Trigonal Rb3YBr6 from first principles

This crystal was derived from Rb3ScBr6 (R-3) by replacing Sc by Y.

Our DFT code relaxed the cell in r2SCAN, with our DFT code's soft PAW datasets, plane waves to 500 eV, Gaussian smearing of 0.02 eV. That geometry also served for the hybrid HSE06 (VASP). A copy was also relaxed with PBEsol (our DFT code) and the machine-learned potential SevenNet-0.

Computing times, on virtual CPUs of a shared AMD EPYC server
Method | k-points | One run
r2SCAN (our DFT code) | 4×4×4 | 52 s on 1 CPU
PBEsol (our DFT code) | 4×4×4 | 28 s on 1 CPU
LAK (VASP) | 4×4×4 | not given
mTASK (VASP) | 4×4×4 | not given
HSE06 (VASP) | 2×2×2 | not given
DSH (our DFT code) | 2×2×2 | 73 s on 1 CPU
HSE06+BSE (VASP) | 3×3×3 | not given
SevenNet-0 | n/a | under 1 s on 1 CPU
One run is the wall time to compute the 10-atom cell from scratch, at fixed geometry with those k-points, plus any analysis of its bands, orbitals and charges, which differs between methods. One run of DSH (our DFT code) leaves out the run for its permittivity. The time of a method with +BSE in its name includes its semilocal bands and screening, but not the run whose gap it borrows.

The formation energy's elemental references include the Br2 molecule.

Property | r2SCAN | HSE06 | PBEsol | SevenNet-0
Band gap (eV) | 5.03 | 5.63 | 4.45 | n/a
Formation energy (eV/atom) | −2.204 | n/a | −1.968 | −1.971
Volume per atom (Å³) | 41.25 | n/a | 40.07 | 42.01
Mean static permittivity | 5.7 | n/a | 6.1 | n/a
Bulk modulus (GPa) | n/a | n/a | 12 | n/a
Harmonic-mean electron mass (m_e) | 0.947 | n/a | 0.478 | n/a

In r2SCAN the gap is nearly direct; the valence edge is mainly Br p; the conduction edge is mainly Y d and Rb s. The hybrid DSH in our DFT code disagrees on the band gap, giving 7.66 eV. Excitons were added by the Bethe-Salpeter equation (HSE06+BSE, in VASP), on PBEsol bands moved rigidly to the gap of HSE06. In tests, such excitons' binding energies lay up to 35% above those of published calculations. The ions are held still. In a polar crystal their screening weakens the real binding, at times severalfold if it is well under 1 eV. The equation's k-mesh and limited bands can put its refractive index 5% off, or 10% near the absorption edge. HSE06's gap is often 1 to 3 eV too narrow in a wide-gap crystal, and about 1 eV in a thin film, which puts the excitons too low by as much, and an index up to 15% too high. In HSE06+BSE, the lowest direct exciton's binding energy is 1.78 eV, the lowest bright exciton's energy is 4.14 eV and the mean refractive index at 589 nm is 1.85. The binding energy counts from the smallest direct gap, and that exciton is dark or weak.

At 0 K, r2SCAN finds no imaginary vibration at the zone centre, though SevenNet-0 finds almost no stiffness against one strain.

data_Rb3YBr6
_symmetry_space_group_name_H-M 'R-3'
_symmetry_Int_Tables_number 148
_cell_length_a 8.547
_cell_length_b 8.547
_cell_length_c 19.564
_cell_angle_alpha 90
_cell_angle_beta 90
_cell_angle_gamma 120
loop_
_atom_site_label
_atom_site_fract_x
_atom_site_fract_y
_atom_site_fract_z
Y1 0 0 0.5
Br1 0.0488 0.4228 0.25
Rb1 0 0 0
Rb2 0 0 0.2735

Rb has 6 Br at 3.38 to 3.61 Å; Y has 6 Br at 2.80 Å.